Crystal record: RhCo2Pt3 (P4/mmm)

The starting structure is that of CoPt (P4/mmm), with 1/3 of the Co replaced by Rh in one ordered arrangement.

VASP relaxed the cell in PBE, with PBE PAW potentials (Co, Rh_pv, Pt), a 450 eV cutoff, Gaussian smearing of 0.1 eV. That geometry also served for r2SCAN (our DFT code). A copy was also relaxed with the machine-learned potential MACE-MPA-0.

Computing times, on virtual CPUs of a shared Intel Xeon (Granite Rapids) server
Method | k-points | One run
PBE (VASP) | 15×15×4 | not given
r2SCAN (our DFT code) | 15×15×4 | 1.7 min on 4 CPUs
MACE-MPA-0 | n/a | under 1 s on 1 CPU
One run is the wall time to compute the 6-atom cell from scratch, at fixed geometry with those k-points, plus any analysis of its bands, orbitals and charges, which differs between methods.

The density of states is a broadened average over interpolated bands, and can be 20% or more from the value at the Fermi level itself. The spins were started parallel, and another order may lie lower.

The crystal is tetragonal (P4/mmm). Its primitive cell in extended XYZ format, in Å:
6
Lattice="2.712 0 0 0 2.712 0 0 0 11.3674" pbc="T T T"
Co 0 0 7.538
Co 0 0 3.829
Rh 0 0 0
Pt 1.356 1.356 9.354
Pt 1.356 1.356 2.014
Pt 1.356 1.356 5.684

Property | PBE | MACE-MPA-0 | r2SCAN
Formation energy (eV/atom) | −0.062 | −0.058 | n/a
Spin moment per atom (μB) | 0.79 | n/a | 1.05
Volume per atom (Å³) | 13.93 | 14.05 | n/a
Bulk modulus (GPa) | n/a | 237 | n/a
Density of states at E_F (states/eV per atom) | 1.35 | n/a | 0.90

It has no band gap in PBE, and the states at the Fermi level are mainly Co d, Pt d and Rh d.

At 0 K, MACE-MPA-0 finds no imaginary vibration at the zone centre.